Relaxed structures: CoPdNi2

Films of CoPdNi2 with (110) faces were cut to different thicknesses. Each has the bulk's composition, and bare surfaces. The in-plane lattice was held at the bulk's, and all atoms relaxed.

CoPdNi2 (P4/mmm), spin-polarized, relaxed in PBEsol:
{"group": "P4/mmm", "cell": {"a": 2.56, "c": 7.04}, "sites": [["Co", "1a", 0, 0, 0], ["Ni", "2h", 0.5, 0.5, 0.2301], ["Pd", "1b", 0, 0, 0.5]]}

The (110) surface of CoPdNi2 (P4/mmm), 3.6 Å film, spin-polarized, relaxed in r2SCAN:
8
Lattice="7.0396 0 0 0 3.6556 0 0 0 14.814" pbc="T T F"
Pd 3.52 1.828 6.382
Ni 1.687 0 6.633
Ni 5.353 0 6.633
Co 0 1.828 6.588
Co 0 0 8.226
Ni 1.687 1.828 8.181
Ni 5.353 1.828 8.181
Pd 3.52 0 8.432

The (110) surface of CoPdNi2 (P4/mmm), 3.6 Å film, spin-polarized, relaxed in PBEsol:
8
Lattice="7.0397 0 0 0 3.6204 0 0 0 14.814" pbc="T T F"
Pd 3.52 1.81 6.408
Ni 1.681 0 6.619
Ni 5.358 0 6.619
Co 0 1.81 6.634
Co 0 0 8.18
Ni 1.681 1.81 8.195
Ni 5.358 1.81 8.195
Pd 3.52 0 8.406

The (110) surface of CoPdNi2 (P4/mmm), 5.4 Å film, spin-polarized, relaxed in r2SCAN:
12
Lattice="7.0396 0 0 0 3.6556 0 0 0 16.628" pbc="T T F"
Pd 3.52 1.828 6.335
Ni 1.627 0 6.613
Ni 5.413 0 6.613
Co 0 1.828 6.635
Co 0 0 8.314
Pd 3.52 0 8.314
Ni 1.705 1.828 8.314
Ni 5.335 1.828 8.314
Ni 1.627 0 10.015
Ni 5.413 0 10.015
Co 0 1.828 9.993
Pd 3.52 1.828 10.293

The (110) surface of CoPdNi2 (P4/mmm), 5.4 Å film, spin-polarized, relaxed in PBEsol:
12
Lattice="7.0397 0 0 0 3.6204 0 0 0 16.628" pbc="T T F"
Pd 3.52 1.81 6.355
Ni 1.621 0 6.611
Ni 5.418 0 6.611
Co 0 1.81 6.666
Co 0 0 8.314
Pd 3.52 0 8.314
Ni 1.695 1.81 8.314
Ni 5.344 1.81 8.314
Ni 1.621 0 10.017
Ni 5.418 0 10.017
Co 0 1.81 9.962
Pd 3.52 1.81 10.273

The (110) surface of CoPdNi2 (P4/mmm), 7.3 Å film, spin-polarized, relaxed in r2SCAN:
16
Lattice="7.0396 0 0 0 3.6556 0 0 0 18.442" pbc="T T F"
Pd 3.52 1.828 6.3
Ni 1.591 0 6.63
Ni 5.449 0 6.63
Co 0 1.828 6.629
Pd 3.52 0 8.244
Ni 1.685 1.828 8.288
Ni 5.355 1.828 8.288
Co 0 0 8.396
Co 0 1.828 10.046
Ni 1.685 0 10.154
Ni 5.355 0 10.154
Pd 3.52 1.828 10.198
Co 0 0 11.813
Ni 1.591 1.828 11.812
Ni 5.449 1.828 11.812
Pd 3.52 0 12.142

The (110) surface of CoPdNi2 (P4/mmm), 7.3 Å film, spin-polarized, relaxed in PBEsol:
16
Lattice="7.0397 0 0 0 3.6204 0 0 0 18.442" pbc="T T F"
Pd 3.52 1.81 6.326
Ni 1.586 0 6.621
Ni 5.454 0 6.621
Co 0 1.81 6.705
Pd 3.52 0 8.25
Ni 1.686 1.81 8.319
Ni 5.354 1.81 8.319
Co 0 0 8.357
Ni 1.686 0 10.123
Ni 5.354 0 10.123
Co 0 1.81 10.085
Pd 3.52 1.81 10.192
Co 0 0 11.737
Ni 1.586 1.81 11.821
Ni 5.454 1.81 11.821
Pd 3.52 0 12.117

The (110) surface of CoPdNi2 (P4/mmm), 9.1 Å film, spin-polarized, relaxed in r2SCAN:
20
Lattice="7.0396 0 0 0 3.6556 0 0 0 20.2561" pbc="T T F"
Pd 3.52 1.828 6.278
Ni 1.585 0 6.621
Ni 5.455 0 6.621
Co 0 1.828 6.64
Pd 3.52 0 8.214
Ni 1.668 1.828 8.304
Ni 5.371 1.828 8.304
Co 0 0 8.387
Ni 1.66 0 10.128
Ni 5.38 0 10.128
Co 0 1.828 10.128
Pd 3.52 1.828 10.128
Co 0 0 11.869
Pd 3.52 0 12.042
Ni 1.668 1.828 11.952
Ni 5.371 1.828 11.952
Ni 1.585 0 13.635
Ni 5.455 0 13.635
Co 0 1.828 13.616
Pd 3.52 1.828 13.978

The (110) surface of CoPdNi2 (P4/mmm), 9.1 Å film, spin-polarized, relaxed in PBEsol:
20
Lattice="7.0397 0 0 0 3.6204 0 0 0 20.2561" pbc="T T F"
Pd 3.52 1.81 6.318
Ni 1.575 0 6.624
Ni 5.465 0 6.624
Co 0 1.81 6.701
Pd 3.52 0 8.231
Ni 1.667 1.81 8.329
Ni 5.373 1.81 8.329
Co 0 0 8.384
Ni 1.662 0 10.128
Ni 5.378 0 10.128
Co 0 1.81 10.128
Pd 3.52 1.81 10.128
Co 0 0 11.872
Ni 1.667 1.81 11.928
Ni 5.373 1.81 11.928
Pd 3.52 0 12.025
Ni 1.575 0 13.632
Ni 5.465 0 13.632
Co 0 1.81 13.555
Pd 3.52 1.81 13.938
